Relaxed structures from a DFT study of Nb on Si's site in Si3N4 (P31c)

They can include metastable forms and reference structures, such as a clean host or a free molecule. Learned potentials proposed many of the starting structures, and made any amorphous part.

A periodic cell (N48NbSi35, charge -2, atomic moments summing to 0.7 μB), relaxed in r2SCAN:
84
Lattice="3.8763 -6.7139 5.6197 -7.7525 0 5.6197 -3.8763 -6.7139 -5.6197" pbc="T T T"
Si -5.476 -7.012 -3.994
N -3.728 -6.867 -4.011
N -2.628 -8.893 -2.581
N -2.635 -4.57 -2.625
N -6.432 -6.8 -2.524
N -1.774 -11.281 -1.392
N -5.033 -9.311 -1.306
N -8.828 -6.363 -1.265
N -1.055 -6.343 -1.287
N -5.626 -4.332 -1.333
N -1.178 -2.609 -1.291
Si -3.575 -8.358 -1.212
N -3.922 -6.645 -1.241
Si -5.558 -6.061 -1.218
Si -2.599 -5.535 -1.176
Si -5.288 -3.25 -0.055
Si -6.164 -9.571 -0.023
Si -7.965 -7.239 -0.031
Si -0.246 -7.171 0.006
Si -2.331 -2.797 0.021
Nb -1.297 -10.097 0.241
N -2.738 -8.655 0.202
N -6.342 -6.675 0.207
N -2.691 -4.517 0.204
N -5.59 -8.99 1.525
N -8.737 -7.056 1.527
N -1.088 -6.959 1.519
N -5.07 -4.048 1.494
N -1.705 -2.216 1.525
Si -10.23 -7.948 1.631
Si -5.524 -7.247 1.626
Si -3.591 -4.953 1.622
Si 0.331 -11.886 1.668
N -1.353 -11.756 1.682
Si -2.621 -7.8 1.653
N -3.922 -6.63 1.659
N -0.046 -4.462 2.438
N -3.891 -11.167 2.46
N -7.767 -4.463 2.473
Si -2.236 -10.474 2.605
Si -4.117 -12.847 2.812
Si -5.213 -10.134 2.796
Si -7.987 -6.153 2.803
Si -0.261 -6.143 2.791
Si 1.542 -3.869 2.797
Si -6.197 -3.798 2.77
Si -9.114 -3.417 2.793
Si -1.377 -3.375 2.755
N -6.526 -11.287 3.011
N -2.781 -8.763 3.049
N 1.339 -6.795 2.974
N -6.349 -6.673 3.029
N -2.663 -4.544 3.013
N -6.564 -2.12 3.01
N -5.052 -9.343 4.349
N -1.061 -6.373 4.331
N -5.555 -4.372 4.286
Si -6.503 -12.289 4.427
Si 2.188 -6.227 4.374
Si -5.525 -6.094 4.44
Si -2.586 -5.55 4.429
Si -3.612 -8.379 4.458
N -3.91 -6.665 4.481
Si -7.446 -1.712 4.452
N -0.058 -8.942 5.28
N -7.659 -8.794 5.283
N -3.863 -2.213 5.272
Si -6.192 -9.574 5.616
Si -0.264 -7.263 5.602
Si -5.193 -3.277 5.574
N 1.386 -6.835 5.745
N -6.681 -11.252 5.812
N -2.673 -8.79 5.837
N -6.351 -6.613 5.848
N -2.683 -4.542 5.822
N -6.477 -2.159 5.795
N -5.523 -9.014 7.118
N -1.063 -6.987 7.141
N -5.048 -4.079 7.116
Si -5.532 -7.274 7.222
Si -3.579 -4.984 7.248
Si -2.585 -7.806 7.254
N -3.903 -6.684 7.265
N -3.904 -6.74 10.05

A periodic cell (N48NbSi35, charge +1), relaxed in HSE06:
84
Lattice="3.8763 -6.7139 5.6197 -7.7525 0 5.6197 -3.8763 -6.7139 -5.6197" pbc="T T T"
N -3.867 -6.744 -3.964
N -2.646 -8.884 -2.578
N -6.333 -6.679 -2.583
N -2.593 -4.603 -2.592
N -1.684 -11.269 -1.456
N -5.037 -9.338 -1.288
N -8.795 -6.376 -1.253
N -1.028 -6.38 -1.274
N -1.158 -2.62 -1.272
Si -3.599 -8.396 -1.202
N -3.879 -6.696 -1.176
Si -2.558 -5.576 -1.154
N -5.598 -4.398 -1.213
Si -5.517 -6.129 -1.148
Nb -1.289 -10.056 -0.041
Si -6.18 -9.59 -0.001
Si -7.98 -7.255 0.008
Si -0.19 -7.159 0.005
Si -5.224 -3.261 0.03
Si -2.308 -2.884 0.006
N -2.695 -8.781 0.23
N -6.335 -6.74 0.23
N -2.678 -4.569 0.225
N -5.556 -9.022 1.532
N -8.787 -7.007 1.54
N -1.043 -7.025 1.519
N -5.029 -4.081 1.546
N -1.685 -2.317 1.537
Si -10.296 -7.856 1.647
Si 0.336 -11.773 1.695
N -1.152 -10.89 1.688
Si -2.583 -7.803 1.675
Si -5.516 -7.288 1.656
N -3.893 -6.694 1.665
Si -3.569 -4.999 1.652
Si -1.636 -0.585 1.653
N -3.881 -11.188 2.504
N -7.742 -4.471 2.491
N -0.022 -4.507 2.466
Si 1.541 -3.86 2.708
Si -4.105 -12.871 2.825
Si -5.228 -10.153 2.804
Si -0.239 -6.193 2.815
Si -7.971 -6.15 2.812
Si -6.174 -3.82 2.806
Si -1.358 -3.454 2.802
Si -9.078 -3.432 2.814
Si -2.339 -10.545 2.899
N -6.516 -11.304 3.022
N -2.663 -8.845 3.038
N 1.37 -6.808 3.013
N -6.335 -6.69 3.043
N -2.629 -4.605 3.032
N -6.546 -2.139 3.031
N -4.999 -9.353 4.342
N -1.032 -6.411 4.35
N -5.546 -4.389 4.323
Si -6.469 -12.308 4.433
Si 2.229 -6.273 4.399
Si -5.493 -6.113 4.45
Si -3.547 -8.403 4.467
N -3.873 -6.709 4.466
Si -2.558 -5.585 4.459
Si -7.425 -1.727 4.462
N -7.629 -8.813 5.233
N -0.001 -8.949 5.319
N -3.869 -2.219 5.3
Si -6.128 -9.581 5.612
Si -0.234 -7.268 5.634
Si -5.204 -3.267 5.59
N -6.717 -11.235 5.795
N 1.421 -6.747 5.837
N -2.664 -4.564 5.835
N -6.492 -2.127 5.844
N -2.619 -8.807 5.851
N -6.31 -6.651 5.865
N -5.534 -9.035 7.135
N -5.032 -4.096 7.106
Si -5.5 -7.296 7.249
N -1.03 -7.009 7.167
Si -3.563 -5.008 7.25
Si -2.559 -7.826 7.278
N -3.878 -6.706 7.281
N -3.875 -6.749 10.073

A periodic cell (N48NbSi35, net moment 1 μB), relaxed in HSE06:
84
Lattice="3.8763 -6.7139 5.6197 -7.7525 0 5.6197 -3.8763 -6.7139 -5.6197" pbc="T T T"
N -3.862 -6.748 -3.97
N -2.664 -8.889 -2.593
N -6.341 -6.692 -2.579
N -2.583 -4.603 -2.592
N -5.035 -9.338 -1.287
N -8.799 -6.38 -1.252
N -1.024 -6.363 -1.269
N -1.155 -2.628 -1.27
Si -3.577 -8.4 -1.185
N -3.885 -6.687 -1.191
Si -5.518 -6.127 -1.152
Si -2.561 -5.575 -1.155
N -5.625 -4.398 -1.201
Nb -1.217 -10.06 -0.051
Si -6.175 -9.59 -0.001
Si -7.98 -7.256 0.01
Si -0.186 -7.155 0.011
Si -5.231 -3.263 0.028
Si -2.309 -2.882 0.007
N -2.689 -8.741 0.22
N -6.334 -6.742 0.231
N -2.683 -4.567 0.226
N -5.565 -9.021 1.539
N -8.784 -7.013 1.544
N -1.046 -7.014 1.522
N -5.027 -4.075 1.548
N -1.689 -2.316 1.538
Si -10.299 -7.862 1.647
Si 0.32 -11.767 1.702
N -1.165 -10.939 1.721
Si -2.583 -7.816 1.651
Si -5.513 -7.286 1.658
N -3.895 -6.689 1.676
Si -3.569 -5 1.656
Si -1.632 -0.582 1.652
N -0.037 -4.511 2.442
N -3.89 -11.192 2.505
N -7.736 -4.472 2.487
Si 1.53 -3.873 2.729
Si -4.107 -12.872 2.827
Si -5.228 -10.155 2.808
Si -7.973 -6.15 2.817
Si -0.239 -6.194 2.813
Si -6.172 -3.819 2.806
Si -1.353 -3.452 2.804
Si -9.075 -3.434 2.81
Si -2.336 -10.55 2.884
N -6.518 -11.304 3.027
N -2.66 -8.845 3.034
N 1.353 -6.847 3.014
N -6.332 -6.683 3.046
N -2.635 -4.597 3.039
N -6.547 -2.139 3.028
N 2.153 -4.599 4.135
N -4.985 -9.36 4.343
N -5.543 -4.384 4.321
Si -6.478 -12.307 4.441
N -1.033 -6.407 4.354
Si 2.221 -6.266 4.386
Si -3.54 -8.405 4.457
N -3.872 -6.709 4.47
Si -5.492 -6.109 4.456
Si -2.558 -5.583 4.462
Si -7.426 -1.726 4.461
N -7.578 -8.764 5.204
N -0.006 -8.952 5.317
N -3.866 -2.22 5.3
Si -6.127 -9.572 5.609
Si -0.231 -7.269 5.633
Si -5.202 -3.266 5.595
N -6.706 -11.234 5.8
N 1.423 -6.764 5.833
N -2.67 -4.563 5.841
N -6.487 -2.125 5.837
N -2.619 -8.802 5.851
N -6.307 -6.617 5.879
N -5.517 -9.036 7.132
N -5.038 -4.089 7.108
N -1.031 -7.011 7.168
Si -2.563 -7.822 7.276
Si -5.505 -7.296 7.25
N -3.881 -6.702 7.285
Si -3.575 -5 7.26
N -3.878 -6.756 10.074

A periodic cell (N48NbSi35, charge -1, net moment 2 μB), relaxed in HSE06:
84
Lattice="3.8763 -6.7139 5.6197 -7.7525 0 5.6197 -3.8763 -6.7139 -5.6197" pbc="T T T"
N -3.864 -6.748 -3.982
N -2.691 -8.887 -2.615
N -6.345 -6.699 -2.573
N -2.555 -4.625 -2.595
N -5.039 -9.341 -1.294
N -8.8 -6.38 -1.252
N -1.018 -6.365 -1.265
N -1.152 -2.634 -1.271
Si -3.559 -8.416 -1.164
N -3.887 -6.688 -1.198
Si -5.517 -6.124 -1.15
Si -2.556 -5.586 -1.156
N -5.663 -4.398 -1.16
Nb -1.143 -10.173 -0.042
Si -6.17 -9.589 -0.004
Si -7.978 -7.254 0.008
Si -0.193 -7.185 0.013
Si -5.237 -3.257 0.04
Si -2.312 -2.882 0.004
N -2.71 -8.763 0.224
N -6.333 -6.747 0.233
N -2.687 -4.566 0.223
N -5.583 -9.023 1.546
N -8.781 -7.019 1.544
N -1.055 -7.014 1.521
N -1.697 -2.31 1.533
Si -10.306 -7.859 1.642
Si -2.584 -7.842 1.616
N -5.018 -4.066 1.557
Si -1.634 -0.571 1.649
Si 0.306 -11.763 1.712
Si -5.51 -7.288 1.661
N -3.896 -6.691 1.676
Si -3.567 -5.007 1.655
N -1.13 -10.921 1.836
N -0.052 -4.513 2.409
N -3.882 -11.185 2.513
N -7.727 -4.474 2.484
Si 1.514 -3.864 2.7
Si -4.103 -12.862 2.83
Si -5.223 -10.154 2.812
Si -7.975 -6.153 2.822
Si -0.242 -6.199 2.803
Si -6.17 -3.816 2.805
Si -9.07 -3.441 2.806
Si -1.355 -3.449 2.798
Si -2.329 -10.528 2.908
N -6.514 -11.307 3.027
N -2.664 -8.827 3.042
N 1.336 -6.882 3.021
N -6.33 -6.68 3.047
N -2.64 -4.592 3.039
N -6.547 -2.135 3.026
N 2.145 -4.614 4.051
N -4.971 -9.365 4.346
N -5.545 -4.38 4.318
Si -6.482 -12.304 4.449
N -1.034 -6.397 4.353
Si 2.218 -6.244 4.375
Si -3.541 -8.396 4.457
N -3.877 -6.7 4.476
Si -5.5 -6.108 4.466
Si -2.561 -5.577 4.46
Si -7.431 -1.719 4.457
N -7.552 -8.76 5.205
N -0.009 -8.948 5.319
N -3.862 -2.215 5.284
Si -6.13 -9.568 5.606
Si -0.231 -7.26 5.631
Si -5.199 -3.255 5.58
N -6.685 -11.24 5.812
N 1.421 -6.751 5.831
N -2.672 -4.561 5.842
N -6.483 -2.116 5.824
N -2.617 -8.786 5.855
N -6.312 -6.604 5.89
N -5.497 -9.039 7.131
N -5.039 -4.072 7.086
N -1.031 -7.001 7.169
Si -2.567 -7.809 7.279
Si -5.515 -7.3 7.254
N -3.889 -6.694 7.29
Si -3.585 -4.989 7.264
N -3.881 -6.755 10.069

A periodic cell (N48NbSi35, charge -2, net moment 1 μB), relaxed in HSE06:
84
Lattice="3.8763 -6.7139 5.6197 -7.7525 0 5.6197 -3.8763 -6.7139 -5.6197" pbc="T T T"
N -3.888 -6.76 -3.986
N -2.728 -8.871 -2.651
N -6.346 -6.708 -2.562
N -2.561 -4.672 -2.643
N -5.035 -9.356 -1.298
N -8.783 -6.384 -1.261
N -1.018 -6.381 -1.263
N -1.157 -2.654 -1.277
Si -3.542 -8.438 -1.161
N -3.888 -6.708 -1.19
Si -2.564 -5.596 -1.189
Si -5.514 -6.132 -1.146
N -5.701 -4.409 -1.127
Nb -1.063 -10.284 -0.026
Si -6.167 -9.592 -0.008
Si -7.973 -7.257 0.003
Si -0.193 -7.219 0.017
Si -5.248 -3.261 0.048
Si -2.323 -2.89 -0.008
N -2.681 -8.814 0.216
N -6.327 -6.76 0.239
N -2.698 -4.577 0.202
N -5.584 -9.027 1.544
N -8.779 -7.029 1.536
N -1.035 -7.037 1.534
N -1.722 -2.32 1.529
Si 0.231 -11.764 1.622
Si -2.564 -7.873 1.6
Si -10.323 -7.842 1.621
Si -3.565 -5.022 1.642
N -5.018 -4.076 1.56
Si -5.502 -7.293 1.666
N -3.883 -6.709 1.666
Si -1.65 -0.583 1.655
N -1.091 -10.803 1.937
N -0.079 -4.518 2.363
N -3.879 -11.182 2.522
N -7.731 -4.482 2.478
Si 1.476 -3.834 2.644
Si -4.096 -12.862 2.826
Si -5.22 -10.15 2.817
Si -7.984 -6.159 2.821
Si -0.205 -6.205 2.814
Si -6.177 -3.824 2.801
Si -9.097 -3.465 2.795
Si -1.365 -3.457 2.788
Si -2.335 -10.505 2.942
N -6.51 -11.301 3.024
N -6.331 -6.682 3.05
N -2.655 -4.593 3.034
N -6.544 -2.144 3.018
N -2.683 -8.811 3.052
N 1.377 -6.831 3.09
N 2.073 -4.525 4.006
N -4.965 -9.346 4.342
N -5.556 -4.384 4.317
N -1.038 -6.391 4.352
Si -7.444 -1.715 4.437
Si -6.46 -12.296 4.456
Si -3.546 -8.378 4.461
N -3.884 -6.687 4.481
Si -5.513 -6.112 4.482
Si 2.297 -6.081 4.526
Si -2.563 -5.574 4.456
N -7.536 -8.787 5.202
N -0.023 -8.957 5.312
N -3.858 -2.217 5.271
Si -6.105 -9.559 5.618
Si -0.233 -7.264 5.623
Si -5.203 -3.248 5.564
N -6.578 -11.23 5.813
N -2.672 -4.559 5.841
N -6.488 -2.112 5.806
N -2.622 -8.78 5.858
N 1.395 -6.756 5.861
N -6.316 -6.614 5.909
N -5.043 -4.063 7.065
N -5.494 -9.022 7.152
N -1.034 -7.002 7.168
Si -2.572 -7.803 7.282
Si -5.524 -7.28 7.312
N -3.887 -6.686 7.287
Si -3.59 -4.984 7.266
N -3.847 -6.75 10.045

A periodic cell (N48NbSi35, charge -3), relaxed in HSE06:
84
Lattice="3.8763 -6.7139 5.6197 -7.7525 0 5.6197 -3.8763 -6.7139 -5.6197" pbc="T T T"
Si -5.448 -6.975 -3.972
N -3.701 -6.791 -3.991
N -2.621 -8.887 -2.576
N -2.61 -4.571 -2.584
N -6.425 -6.849 -2.481
N -1.724 -11.285 -1.378
N -4.997 -9.325 -1.27
N -8.807 -6.394 -1.25
N -1.032 -6.351 -1.263
N -5.594 -4.352 -1.309
N -1.147 -2.614 -1.261
Si -3.533 -8.369 -1.178
N -3.896 -6.657 -1.203
Si -5.535 -6.083 -1.204
Si -2.577 -5.54 -1.156
Si -6.135 -9.574 0.007
Si -7.941 -7.248 -0.007
Si -0.229 -7.189 0.028
Si -5.263 -3.269 -0.033
Si -2.301 -2.79 0.052
N -2.679 -8.67 0.225
N -6.317 -6.687 0.232
N -2.666 -4.518 0.229
Nb -1.212 -10.132 0.314
N -1.065 -6.962 1.543
N -5.049 -4.064 1.52
N -5.564 -8.995 1.556
N -8.703 -7.061 1.551
Si -3.561 -4.962 1.643
N -1.664 -2.222 1.551
N -1.442 -11.857 1.709
Si 0.265 -11.728 1.692
Si -10.231 -7.9 1.653
Si -2.591 -7.821 1.675
Si -5.498 -7.25 1.652
N -3.893 -6.64 1.685
N -3.869 -11.174 2.512
N -7.749 -4.463 2.505
N -0.017 -4.465 2.47
Si -2.193 -10.492 2.617
Si -4.089 -12.857 2.84
Si -5.183 -10.138 2.835
Si -7.972 -6.15 2.827
Si -0.236 -6.146 2.811
Si 1.571 -3.865 2.829
Si -6.178 -3.807 2.796
Si -9.101 -3.418 2.824
Si -1.341 -3.373 2.782
N -6.493 -11.301 3.022
N 1.361 -6.797 2.988
N -6.326 -6.659 3.05
N -2.63 -4.549 3.035
N -6.542 -2.129 3.029
N -2.776 -8.775 3.072
N -5.535 -4.369 4.317
Si -6.475 -12.304 4.442
N -5.04 -9.339 4.384
N -1.04 -6.385 4.35
Si 2.218 -6.227 4.387
Si -2.561 -5.556 4.449
Si -3.597 -8.386 4.481
N -3.889 -6.666 4.508
Si -5.505 -6.094 4.467
Si -7.42 -1.715 4.474
N -0.038 -8.959 5.311
N -7.634 -8.793 5.28
N -3.834 -2.222 5.304
Si -0.24 -7.281 5.619
Si -5.172 -3.27 5.606
Si -6.193 -9.587 5.655
N 1.417 -6.891 5.736
N -6.645 -11.269 5.799
N -2.661 -4.545 5.841
N -6.447 -2.141 5.821
N -2.642 -8.796 5.856
N -6.332 -6.615 5.87
N -5.488 -9.017 7.142
N -5.025 -4.083 7.137
Si -5.51 -7.282 7.239
N -1.037 -6.992 7.158
Si -2.559 -7.813 7.273
N -3.879 -6.69 7.28
Si -3.555 -4.989 7.269
N -3.877 -6.751 10.053

A periodic cell (N48NbSi35, charge -4, net moment 1 μB), relaxed in HSE06:
84
Lattice="3.8763 -6.7139 5.6197 -7.7525 0 5.6197 -3.8763 -6.7139 -5.6197" pbc="T T T"
Si -5.461 -6.973 -3.957
N -3.713 -6.779 -4.02
N -2.649 -8.879 -2.601
N -2.594 -4.589 -2.576
N -6.456 -6.894 -2.455
N -1.732 -11.274 -1.434
N -5.013 -9.333 -1.283
N -8.823 -6.401 -1.254
N -1.029 -6.347 -1.265
N -5.621 -4.352 -1.285
N -1.154 -2.615 -1.267
Si -3.544 -8.374 -1.181
N -3.907 -6.657 -1.22
Si -5.546 -6.078 -1.216
Si -2.578 -5.553 -1.156
Si -6.141 -9.575 0.001
Si -7.942 -7.247 -0.015
Si -0.237 -7.196 0.029
Si -5.273 -3.267 -0.032
Si -2.311 -2.795 0.045
N -2.693 -8.674 0.195
N -6.319 -6.689 0.232
N -2.673 -4.521 0.226
Nb -1.162 -10.202 0.328
N -8.704 -7.064 1.546
N -1.075 -6.946 1.534
N -5.049 -4.06 1.524
N -1.677 -2.225 1.543
N -5.579 -8.999 1.554
Si -10.246 -7.884 1.637
Si -2.57 -7.864 1.643
Si -5.493 -7.254 1.648
Si -3.567 -4.978 1.637
Si 0.223 -11.69 1.72
N -3.889 -6.653 1.674
N -1.478 -11.903 1.797
N -0.034 -4.466 2.449
N -3.875 -11.176 2.522
N -7.752 -4.461 2.496
Si -2.177 -10.476 2.597
Si -4.092 -12.855 2.844
Si -5.182 -10.14 2.835
Si -7.979 -6.15 2.822
Si -0.246 -6.148 2.801
Si 1.551 -3.852 2.8
Si -6.184 -3.804 2.789
Si -9.11 -3.421 2.816
Si -1.353 -3.376 2.774
N -6.501 -11.299 3.016
N 1.346 -6.807 2.989
N -6.327 -6.656 3.045
N -2.642 -4.551 3.03
N -6.552 -2.125 3.021
N -2.807 -8.771 3.064
N -1.047 -6.382 4.346
N -5.544 -4.364 4.31
Si -6.486 -12.299 4.443
N -5.049 -9.338 4.382
Si 2.208 -6.207 4.38
Si -2.571 -5.557 4.443
Si -3.61 -8.386 4.472
N -3.899 -6.662 4.508
Si -5.515 -6.091 4.467
Si -7.432 -1.706 4.464
N -0.045 -8.954 5.311
N -7.634 -8.775 5.267
N -3.839 -2.221 5.295
Si -6.216 -9.587 5.646
Si -0.242 -7.273 5.617
Si -5.179 -3.261 5.593
N 1.41 -6.873 5.736
N -6.647 -11.271 5.794
N -2.671 -4.546 5.835
N -6.454 -2.134 5.806
N -2.648 -8.787 5.851
N -6.338 -6.596 5.876
N -5.491 -9.017 7.136
N -5.034 -4.074 7.117
Si -5.523 -7.282 7.238
N -1.046 -6.987 7.155
Si -2.568 -7.804 7.266
N -3.89 -6.684 7.277
Si -3.567 -4.982 7.266
N -3.89 -6.745 10.037

A periodic cell (N48NbSi35, charge -5), relaxed in HSE06:
84
Lattice="3.8763 -6.7139 5.6197 -7.7525 0 5.6197 -3.8763 -6.7139 -5.6197" pbc="T T T"
N -3.724 -6.777 -4.055
Si -5.469 -6.955 -3.942
N -2.675 -8.861 -2.617
N -2.583 -4.599 -2.565
N -6.471 -6.895 -2.447
N -1.693 -11.226 -1.478
N -5.043 -9.318 -1.301
N -8.849 -6.413 -1.25
N -1.029 -6.344 -1.26
N -1.17 -2.604 -1.269
Si -3.56 -8.378 -1.165
N -3.912 -6.658 -1.239
Si -5.55 -6.093 -1.187
N -5.63 -4.361 -1.241
Si -2.58 -5.563 -1.131
Si -6.151 -9.568 -0.002
Si -7.961 -7.253 -0.011
Si -0.189 -7.204 0
Si -5.276 -3.232 -0.023
Si -2.326 -2.805 0.042
N -2.773 -8.728 0.198
N -6.351 -6.703 0.23
N -2.689 -4.51 0.226
Nb -1.194 -10.243 0.395
N -8.728 -7.055 1.542
N -0.998 -6.951 1.512
N -5.037 -3.961 1.535
N -1.69 -2.207 1.528
N -5.607 -9.003 1.554
Si -10.262 -7.882 1.626
Si -5.469 -7.237 1.647
Si -3.605 -5.001 1.64
Si 0.253 -11.707 1.73
Si -1.989 -8.409 1.653
N -3.976 -6.584 1.689
N -1.442 -11.89 1.908
N -0.036 -4.447 2.44
N -3.906 -11.2 2.545
N -7.756 -4.454 2.491
Si -2.238 -10.544 2.675
Si -5.205 -10.13 2.829
Si -7.988 -6.149 2.824
Si -0.234 -6.132 2.782
Si -6.189 -3.783 2.775
Si 1.548 -3.824 2.778
Si -9.115 -3.417 2.814
Si -1.372 -3.364 2.763
Si -4.115 -12.877 2.858
N -6.515 -11.296 3.014
N 1.361 -6.779 3
N -2.65 -4.53 3.02
N -6.576 -2.108 3.024
N -2.742 -8.82 3.129
N -6.364 -6.681 3.051
N -1.041 -6.363 4.332
N -5.554 -4.362 4.29
Si -6.5 -12.29 4.444
N -5.038 -9.334 4.377
Si -5.507 -6.094 4.429
Si 2.213 -6.147 4.388
Si -2.573 -5.547 4.412
Si -3.603 -8.371 4.463
N -3.891 -6.657 4.502
Si -7.453 -1.692 4.463
N -7.631 -8.79 5.221
N -0.041 -8.921 5.289
N -3.857 -2.222 5.282
Si -6.225 -9.573 5.633
Si -0.24 -7.244 5.61
Si -5.192 -3.261 5.571
N -6.642 -11.265 5.801
N 1.398 -6.787 5.759
N -2.674 -4.545 5.823
N -6.468 -2.134 5.795
N -2.662 -8.768 5.858
N -6.304 -6.592 5.855
N -5.503 -9.007 7.136
N -5.04 -4.061 7.094
Si -5.525 -7.269 7.24
N -1.053 -6.986 7.153
Si -2.58 -7.795 7.266
N -3.893 -6.671 7.279
Si -3.575 -4.97 7.255
N -3.902 -6.732 10.038

A periodic cell (N48NbSi35, charge +1), relaxed in DD-RSH-CAM:
84
Lattice="3.8763 -6.7139 5.6197 -7.7525 0 5.6197 -3.8763 -6.7139 -5.6197" pbc="T T T"
N -3.867 -6.744 -3.968
N -2.658 -8.885 -2.586
N -6.33 -6.67 -2.59
N -2.586 -4.611 -2.597
N -1.684 -11.264 -1.449
N -5.04 -9.338 -1.286
N -8.794 -6.379 -1.252
N -1.026 -6.381 -1.271
N -1.16 -2.62 -1.27
Si -3.602 -8.394 -1.205
N -3.88 -6.696 -1.181
Si -5.516 -6.128 -1.151
Si -2.557 -5.579 -1.156
N -5.596 -4.397 -1.212
Nb -1.29 -10.055 -0.033
Si -6.182 -9.591 0.003
Si -7.979 -7.257 0.011
Si -0.189 -7.161 0.009
Si -5.224 -3.26 0.033
Si -2.309 -2.884 0.009
N -2.686 -8.773 0.222
N -6.332 -6.75 0.222
N -2.687 -4.567 0.218
N -5.556 -9.024 1.535
N -8.786 -7.006 1.542
N -1.041 -7.023 1.522
N -5.032 -4.082 1.548
N -1.685 -2.318 1.539
Si -10.296 -7.854 1.642
Si -3.571 -4.999 1.649
Si -1.635 -0.587 1.649
Si 0.336 -11.774 1.693
N -1.151 -10.889 1.691
Si -2.583 -7.801 1.672
Si -5.515 -7.289 1.652
N -3.893 -6.694 1.66
N -3.881 -11.188 2.52
N -7.742 -4.471 2.507
N -0.022 -4.506 2.481
Si 1.539 -3.861 2.713
Si -4.105 -12.871 2.828
Si -5.227 -10.154 2.809
Si -0.239 -6.19 2.818
Si -7.971 -6.149 2.816
Si -6.175 -3.82 2.81
Si -1.357 -3.455 2.805
Si -9.077 -3.433 2.818
Si -2.34 -10.545 2.903
N -6.509 -11.312 3.016
N -2.673 -8.847 3.031
N 1.375 -6.793 3.005
N -6.331 -6.68 3.036
N -2.623 -4.612 3.025
N -6.556 -2.141 3.024
N -5.003 -9.351 4.345
N -5.546 -4.387 4.326
Si -6.469 -12.31 4.431
N -1.031 -6.412 4.352
Si 2.231 -6.27 4.395
Si -5.491 -6.112 4.446
Si -3.549 -8.402 4.464
N -3.872 -6.709 4.46
Si -2.557 -5.587 4.455
Si -7.427 -1.725 4.457
N -0.001 -8.95 5.334
N -7.631 -8.816 5.254
N -3.869 -2.221 5.316
Si -6.128 -9.581 5.617
Si -0.233 -7.27 5.636
Si -5.204 -3.266 5.595
N -6.722 -11.234 5.791
N -2.613 -8.801 5.844
N 1.425 -6.757 5.829
N -2.675 -4.562 5.828
N -6.486 -2.119 5.836
N -6.306 -6.663 5.857
N -5.534 -9.036 7.139
N -5.034 -4.097 7.109
Si -5.498 -7.296 7.246
N -1.029 -7.008 7.169
Si -3.564 -5.009 7.247
Si -2.559 -7.825 7.274
N -3.877 -6.707 7.275
N -3.876 -6.748 10.068

A periodic cell (N48NbSi35, net moment 1 μB), relaxed in DD-RSH-CAM:
84
Lattice="3.8763 -6.7139 5.6197 -7.7525 0 5.6197 -3.8763 -6.7139 -5.6197" pbc="T T T"
N -3.861 -6.748 -3.974
N -2.675 -8.892 -2.6
N -6.338 -6.683 -2.585
N -2.576 -4.612 -2.597
N -5.036 -9.337 -1.285
N -8.799 -6.383 -1.25
N -1.021 -6.364 -1.266
N -1.156 -2.628 -1.268
Si -3.579 -8.397 -1.189
N -3.886 -6.685 -1.196
Si -5.517 -6.125 -1.154
Si -2.56 -5.577 -1.157
N -5.622 -4.396 -1.199
Nb -1.216 -10.064 -0.05
Si -6.176 -9.59 0.002
Si -7.98 -7.258 0.013
Si -0.185 -7.155 0.016
Si -5.231 -3.262 0.032
Si -2.31 -2.882 0.01
N -2.68 -8.73 0.209
N -6.332 -6.751 0.224
N -2.692 -4.565 0.22
N -5.565 -9.023 1.542
N -8.783 -7.013 1.547
N -1.047 -7.012 1.525
N -1.688 -2.318 1.54
Si -10.3 -7.861 1.644
Si -2.584 -7.815 1.644
N -5.029 -4.076 1.551
Si -1.631 -0.583 1.649
Si 0.319 -11.767 1.702
N -1.162 -10.935 1.726
Si -5.512 -7.286 1.654
N -3.895 -6.689 1.669
Si -3.57 -5.001 1.653
N -3.888 -11.192 2.523
N -7.736 -4.472 2.503
N -0.037 -4.512 2.457
Si 1.528 -3.876 2.732
Si -4.106 -12.871 2.831
Si -5.226 -10.155 2.812
Si -0.24 -6.193 2.816
Si -7.972 -6.149 2.821
Si -6.173 -3.819 2.809
Si -1.353 -3.453 2.808
Si -9.074 -3.436 2.815
Si -2.334 -10.55 2.888
N -6.511 -11.311 3.02
N -2.671 -8.847 3.026
N 1.357 -6.835 3.005
N -6.329 -6.673 3.039
N -2.629 -4.604 3.032
N -6.557 -2.141 3.022
N 2.148 -4.6 4.138
N -4.989 -9.357 4.346
N -5.543 -4.382 4.324
Si -6.478 -12.309 4.439
N -1.032 -6.409 4.356
Si 2.22 -6.266 4.381
Si -3.541 -8.403 4.453
N -3.871 -6.708 4.464
Si -5.49 -6.108 4.452
Si -2.558 -5.584 4.458
Si -7.427 -1.724 4.457
N -7.581 -8.766 5.231
N -0.006 -8.953 5.333
N -3.867 -2.221 5.316
Si -6.126 -9.572 5.614
Si -0.23 -7.271 5.636
Si -5.203 -3.265 5.599
N -6.714 -11.232 5.795
N -2.613 -8.795 5.843
N 1.426 -6.775 5.826
N -2.679 -4.561 5.833
N -6.481 -2.117 5.829
N -6.302 -6.628 5.871
N -5.516 -9.037 7.136
N -5.041 -4.091 7.11
Si -5.503 -7.296 7.246
N -1.03 -7.01 7.17
Si -2.563 -7.821 7.273
N -3.88 -6.702 7.28
Si -3.575 -5.001 7.256
N -3.879 -6.755 10.068
